Relaxed structures: FeSb

In FeSb, one Sb atom in 16 was replaced by Si or P. All runs used one cell of 32 atoms, in which the atoms and the lattice relaxed.

FeSb (Cmcm), spin-polarized, relaxed in PBEsol (VASP):
{"group": "Cmcm", "cell": {"a": 3.965, "b": 6.816, "c": 4.974}, "sites": [["Fe", "4a", 0, 0, 0], ["Sb", "4c", 0, 0.3344, 0.25]]}

Si substituting for Sb in FeSb (Cmcm), 1 in 16, spin-polarized, relaxed in PBEsol (VASP):
{"group": "Fmm2", "cell": {"a": 9.955, "b": 15.747, "c": 13.515}, "sites": [["Fe", "8d", 0.1207, 0, 0.0101], ["Fe", "8d", 0.1237, 0, 0.5003], ["Fe", "16e", 0.1213, 0.1181, 0.2456], ["Fe", "16e", 0.1237, 0.1255, 0.751], ["Fe", "16e", 0.1254, 0.2495, 0.4983], ["Sb", "4a", 0, 0, 0.6677], ["Sb", "8b", 0.25, 0.25, 0.3297], ["Sb", "8c", 0, 0.1238, 0.9198], ["Sb", "8c", 0, 0.1244, 0.4149], ["Sb", "8c", 0, 0.2482, 0.1667], ["Sb", "8d", 0.2471, 0, 0.8351], ["Sb", "16e", 0.2489, 0.1251, 0.5828], ["Si", "4a", 0, 0, 0.1683]]}

P substituting for Sb in FeSb (Cmcm), 1 in 16, spin-polarized, relaxed in PBEsol (VASP):
{"group": "Fmm2", "cell": {"a": 9.985, "b": 15.676, "c": 13.479}, "sites": [["Fe", "8d", 0.1199, 0, 0.0195], ["Fe", "8d", 0.1224, 0, 0.4993], ["Fe", "16e", 0.1207, 0.1118, 0.2418], ["Fe", "16e", 0.1225, 0.1258, 0.7518], ["Fe", "16e", 0.1248, 0.2495, 0.9969], ["P", "4a", 0, 0, 0.1685], ["Sb", "4a", 0, 0, 0.6671], ["Sb", "8b", 0.25, 0.25, 0.3284], ["Sb", "8c", 0, 0.122, 0.9215], ["Sb", "8c", 0, 0.1253, 0.4122], ["Sb", "8c", 0, 0.2464, 0.1667], ["Sb", "8d", 0.2407, 0, 0.8392], ["Sb", "16e", 0.2431, 0.1267, 0.5821]]}
